Relaxed structures: LaGe2NbO8

One point defect at a time was put into LaGe2NbO8: Ge vacancy (site 2 of 2); Nb vacancy. The perfect cell has 60 atoms. Its lattice was held, and the atoms relaxed.

A neutral Ge vacancy (site 2 of 2) in LaGe2NbO8 (I-4), 60-atom cell, spin-polarized, relaxed in r2SCAN:
{"group": "C2", "cell": {"a": 15.586, "b": 11.212, "c": 11.021, "beta": 135.0}, "sites": [["Ge", "2a", 0, 0.7512, 0], ["Ge", "4c", 0.0846, 0.5423, 0.8865], ["Ge", "4c", 0.0956, 0.3306, 0.3715], ["Ge", "4c", 0.1945, 0.0615, 0.2813], ["Ge", "4c", 0.2222, 0.7775, 0.8206], ["La", "2b", 0, 0.5513, 0.5], ["La", "4c", 0.0875, 0.0504, 0.8514], ["La", "4c", 0.2375, 0.5559, 0.3315], ["Nb", "2a", 0, 0.3005, 0], ["Nb", "4c", 0.0961, 0.7861, 0.3996], ["Nb", "4c", 0.2046, 0.3222, 0.7988], ["O", "4c", 0.0264, 0.6386, 0.7167], ["O", "4c", 0.0288, 0.3748, 0.6613], ["O", "4c", 0.0362, 0.2294, 0.1994], ["O", "4c", 0.0381, 0.4474, 0.1907], ["O", "4c", 0.0737, 0.945, 0.4538], ["O", "4c", 0.0747, 0.9794, 0.2112], ["O", "4c", 0.0854, 0.853, 0.7531], ["O", "4c", 0.0894, 0.7376, 0.2262], ["O", "4c", 0.1052, 0.6201, 0.0426], ["O", "4c", 0.1275, 0.8443, 0.0533], ["O", "4c", 0.1322, 0.7308, 0.6061], ["O", "4c", 0.1388, 0.1603, 0.7113], ["O", "4c", 0.1456, 0.1562, 0.1106], ["O", "4c", 0.1625, 0.3748, 0.1263], ["O", "4c", 0.1676, 0.255, 0.5777], ["O", "4c", 0.1954, 0.4703, 0.6801], ["O", "4c", 0.2113, 0.4722, 0.9479], ["O", "4c", 0.2257, 0.632, 0.5201], ["O", "4c", 0.2283, 0.2331, 0.9848], ["O", "4c", 0.2434, 0.3694, 0.4671]]}

A neutral Ge vacancy (site 2 of 2) in LaGe2NbO8 (I-4), 60-atom cell, spin-polarized, relaxed in PBEsol:
{"group": "C2", "cell": {"a": 15.577, "b": 11.119, "c": 11.015, "beta": 135.0}, "sites": [["Ge", "2a", 0, 0.7541, 0], ["Ge", "4c", 0.0856, 0.5415, 0.8873], ["Ge", "4c", 0.0964, 0.33, 0.3728], ["Ge", "4c", 0.1945, 0.0615, 0.2829], ["Ge", "4c", 0.2225, 0.7764, 0.8208], ["La", "2b", 0, 0.5517, 0.5], ["La", "4c", 0.0871, 0.0496, 0.851], ["La", "4c", 0.2374, 0.5561, 0.3302], ["Nb", "2a", 0, 0.301, 0], ["Nb", "4c", 0.0958, 0.7874, 0.3987], ["Nb", "4c", 0.2042, 0.3215, 0.7984], ["O", "4c", 0.0269, 0.6392, 0.7164], ["O", "4c", 0.0298, 0.3757, 0.6626], ["O", "4c", 0.0365, 0.2276, 0.1991], ["O", "4c", 0.0384, 0.4467, 0.1892], ["O", "4c", 0.0737, 0.9765, 0.2088], ["O", "4c", 0.0746, 0.9484, 0.4521], ["O", "4c", 0.0846, 0.853, 0.7514], ["O", "4c", 0.0906, 0.7358, 0.2272], ["O", "4c", 0.1068, 0.6213, 0.044], ["O", "4c", 0.1276, 0.8475, 0.0522], ["O", "4c", 0.1317, 0.731, 0.6038], ["O", "4c", 0.1393, 0.158, 0.7139], ["O", "4c", 0.1456, 0.1562, 0.1098], ["O", "4c", 0.1621, 0.3763, 0.1256], ["O", "4c", 0.1669, 0.2545, 0.5793], ["O", "4c", 0.1936, 0.4699, 0.6764], ["O", "4c", 0.213, 0.4701, 0.9484], ["O", "4c", 0.2267, 0.6341, 0.5188], ["O", "4c", 0.2286, 0.2306, 0.9841], ["O", "4c", 0.2443, 0.372, 0.4685]]}

A neutral Nb vacancy in LaGe2NbO8 (I-4), 60-atom cell, spin-polarized, relaxed in r2SCAN:
{"group": "I-4", "cell": {"a": 11.021, "c": 11.212}, "sites": [["Ge", "2a", 0, 0, 0], ["Ge", "2d", 0, 0.5, 0.75], ["Ge", "8g", 0.1136, 0.3368, 0.487], ["Ge", "8g", 0.1261, 0.7846, 0.2471], ["La", "2c", 0, 0.5, 0.25], ["La", "8g", 0.0784, 0.8341, 0.7354], ["Nb", "8g", 0.1127, 0.2926, 0.0024], ["O", "8g", 0.0281, 0.8721, 0.327], ["O", "8g", 0.0358, 0.6275, 0.4344], ["O", "8g", 0.047, 0.6843, 0.9289], ["O", "8g", 0.0628, 0.1268, 0.0729], ["O", "8g", 0.0637, 0.6752, 0.1463], ["O", "8g", 0.0657, 0.6201, 0.6662], ["O", "8g", 0.0679, 0.2546, 0.6163], ["O", "8g", 0.109, 0.1872, 0.853], ["O", "8g", 0.1897, 0.2751, 0.1732], ["O", "8g", 0.2135, 0.7862, 0.5524]]}

A neutral Nb vacancy in LaGe2NbO8 (I-4), 60-atom cell, spin-polarized, relaxed in PBEsol:
{"group": "I-4", "cell": {"a": 11.015, "c": 11.119}, "sites": [["Ge", "2a", 0, 0, 0], ["Ge", "2d", 0, 0.5, 0.75], ["Ge", "8g", 0.1136, 0.3359, 0.4884], ["Ge", "8g", 0.1256, 0.7855, 0.2471], ["La", "2c", 0, 0.5, 0.25], ["La", "8g", 0.0783, 0.8349, 0.7344], ["Nb", "8g", 0.1113, 0.2926, 0.0036], ["O", "8g", 0.0287, 0.8748, 0.3291], ["O", "8g", 0.0358, 0.6289, 0.4321], ["O", "8g", 0.0468, 0.6837, 0.9258], ["O", "8g", 0.0603, 0.676, 0.1446], ["O", "8g", 0.0631, 0.127, 0.0747], ["O", "8g", 0.0659, 0.621, 0.6642], ["O", "8g", 0.0683, 0.2538, 0.6191], ["O", "8g", 0.107, 0.1853, 0.8549], ["O", "8g", 0.1884, 0.2744, 0.1751], ["O", "8g", 0.2132, 0.7846, 0.553]]}
